Crystal record: Cs3TmFe2O6 (Pnnm)

The starting structure is that of K3YB2O6 (Pnnm), with Y replaced by Tm, B replaced by Fe, and K replaced by Cs.

VASP relaxed the atoms and the lattice in PBE+U, with PBE PAW potentials (O, Fe_pv, Cs_sv, Tm_3), a 520 eV cutoff, Gaussian smearing of 0.05 eV, U = 5.3 eV on Fe d and 3×2×4 k-points along the computed cell's own vectors. r2SCAN was run once at that geometry, with no U, from the same starting spins. The spins are collinear and spin–orbit coupling is left out, so no moment has an orbital part. An atom's moment is the part within a sphere round it, so the atoms' moments needn't add up to the cell's. In a test, such moments on V to Ni lay typically 0.2 to 0.4 μB from measured ordered moments. In a test, a search of spin orders like the one below ended with antiparallel spins for three in four known antiferromagnets, and with parallel ones for seven in eight ferromagnets.

Computing times, on virtual CPUs of a shared server
Method | k-points | Work | Runs | Total CPU time
PBE+U (VASP) | 3×2×4 | 1 cell of 24 atoms, relaxed | 6 | 4.1 h
r2SCAN (VASP) | 3×2×4 | 1 cell of 24 atoms, fixed geometry | 1 | 64 min
A total includes any relaxation, mostly from another method's geometry, and further runs for band edges, spin states, other properties or references, whose cells and meshes can differ.

The 4f electrons of Tm are frozen in the core, as in Tm³⁺, so no computed moment includes theirs. By Hund's rules the free ion has 7 μB, from spin and orbit together, and a crystal's field can lower that. The PBE+U formation energy is against the pure elements, each relaxed by the same method but with no U on Fe. It includes the fitted corrections of Wang et al. (2021) that the Materials Project uses: −0.687 eV for each O and −2.256 eV for each Fe. In a test on known compounds, such values lay typically 0.05 eV per atom from measured enthalpies, and over 0.18 in one case of ten. It doesn't show whether the crystal is stable against other compounds.

Net spin moment of the 24-atom cell, without the 4f electrons of Tm: PBE+U gives 0.00 μB, r2SCAN gives 0.00 μB
Formation energy: PBE+U gives −2.012 eV/atom
Volume: PBE+U gives 21.27 Å³ per atom

In PBE+U the state given has antiparallel spins that cancel, and a gap at the computed k-points. Its spins started with sizes of 5 μB on Fe. The crystal was first relaxed from a start with parallel spins, and two other patterns of signs were then tried at that geometry. The lower lay 6 meV per atom of Fe below the first state, so it was relaxed in its turn and is the one given. The first had parallel spins, with a net moment of 20.00 μB for this cell. So small a difference leaves the true order open. The relaxation kept the symmetry of the atoms and their starting spins. Any distortions of under 0.02 Å were then averaged out.

The crystal is orthorhombic (Pnnm). Its 24-atom cell in JSON:
{"lattice_angstrom": [[7.5994, 0.0, 0.0], [0.0, 10.6438, 0.0], [0.0, 0.0, 6.3096]], "species": ["O", "O", "O", "O", "O", "O", "O", "O", "O", "O", "O", "O", "Fe", "Fe", "Fe", "Fe", "Cs", "Cs", "Cs", "Cs", "Cs", "Cs", "Tm", "Tm"], "fractional": [[0.3214, 0.0871, 0.7489], [0.1786, 0.5871, 0.2489], [0.1727, 0.3244, 0.5], [0.6786, 0.9129, 0.7489], [0.3214, 0.0871, 0.2511], [0.8214, 0.4129, 0.2489], [0.1786, 0.5871, 0.7511], [0.6786, 0.9129, 0.2511], [0.8214, 0.4129, 0.7511], [0.3273, 0.8244, 0.0], [0.6727, 0.1756, 0.0], [0.8273, 0.6756, 0.5], [0.7682, 0.3335, 0.0], [0.2318, 0.6665, 0.0], [0.7318, 0.8335, 0.5], [0.2682, 0.1665, 0.5], [0.2336, 0.3321, 0.0], [0.7664, 0.6679, 0.0], [0.7336, 0.1679, 0.5], [0.5, 0.5, 0.5], [0.2664, 0.8321, 0.5], [0.0, 0.0, 0.0], [0.5, 0.0, 0.0], [0.0, 0.5, 0.5]]}

Spin moments in μB, without the 4f electrons of Tm, in the same order of atoms:
PBE+U: 0.19 −0.19 0.19 −0.19 0.19 0.19 −0.19 −0.19 0.19 −0.19 0.19 −0.19 4.09 −4.09 −4.09 4.09 0.00 0.00 0.00 0.00 0.00 0.00 0.00 0.00
r2SCAN: 0.25 −0.25 0.25 −0.25 0.25 0.25 −0.25 −0.25 0.25 −0.25 0.25 −0.25 3.85 −3.85 −3.85 3.85 0.00 0.00 0.00 0.00 0.00 0.00 0.00 0.00